Relaxed structures: NbTi2Si6

A uniaxial stress strained NbTi2Si6 along [010]. Positive strain is tensile. Indices refer to the conventional cell of the ordered crystal (C222). On the hexagonal axes of the simpler crystal in which Ti and Nb aren't told apart, [010] is of the type <10-10>. The atoms and the rest of the lattice relaxed, so that the only stress is the imposed one.

NbTi2Si6 (C222), -1.5% uniaxial strain along [010], relaxed in PBE (VASP):
{"group": "C222", "cell": {"a": 4.775, "b": 8.1, "c": 6.608}, "sites": [["Nb", "2c", 0, 0.5, 0.5], ["Si", "4h", 0, 0.1636, 0.5], ["Si", "8l", 0.2381, 0.0814, 0.1644], ["Ti", "4k", 0.25, 0.25, 0.8322]]}

NbTi2Si6 (C222), -0.75% uniaxial strain along [010], relaxed in PBE (VASP):
{"group": "C222", "cell": {"a": 4.77, "b": 8.161, "c": 6.603}, "sites": [["Nb", "2c", 0, 0.5, 0.5], ["Si", "4h", 0, 0.1638, 0.5], ["Si", "8l", 0.2381, 0.0812, 0.1643], ["Ti", "4k", 0.25, 0.25, 0.8325]]}

NbTi2Si6 (C222), +0.75% uniaxial strain along [010], relaxed in PBE (VASP):
{"group": "C222", "cell": {"a": 4.759, "b": 8.285, "c": 6.595}, "sites": [["Nb", "2c", 0, 0.5, 0.5], ["Si", "4h", 0, 0.1641, 0.5], ["Si", "8l", 0.2382, 0.0808, 0.1643], ["Ti", "4k", 0.25, 0.25, 0.8331]]}

NbTi2Si6 (C222), +1.5% uniaxial strain along [010], relaxed in PBE (VASP):
{"group": "C222", "cell": {"a": 4.753, "b": 8.346, "c": 6.591}, "sites": [["Nb", "2c", 0, 0.5, 0.5], ["Si", "4h", 0, 0.1643, 0.5], ["Si", "8l", 0.2382, 0.0806, 0.1642], ["Ti", "4k", 0.25, 0.25, 0.8334]]}

NbTi2Si6 (C222), +1.5% uniaxial strain along [010], other dimensions held, relaxed in PBE (VASP):
{"group": "C222", "cell": {"a": 4.764, "b": 8.346, "c": 6.599}, "sites": [["Nb", "2c", 0, 0.5, 0.5], ["Si", "4h", 0, 0.1642, 0.5], ["Si", "8l", 0.2381, 0.0806, 0.1643], ["Ti", "4k", 0.25, 0.25, 0.8333]]}
